Relaxed structures: SnSiO4

In SnSiO4, every Sn atom was replaced by Ti, Ge or Hf. Each began in the structure of SnSiO4, and the atoms and the lattice relaxed within its symmetry.

TiSiO4 (Cmmm), relaxed in PBEsol (GPAW):
{"group": "Cmmm", "cell": {"a": 6.252, "b": 6.307, "c": 2.793}, "sites": [["O", "4h", 0.2098, 0, 0.5], ["O", "4i", 0, 0.3164, 0], ["Si", "2c", 0, 0.5, 0.5], ["Ti", "2a", 0, 0, 0]]}
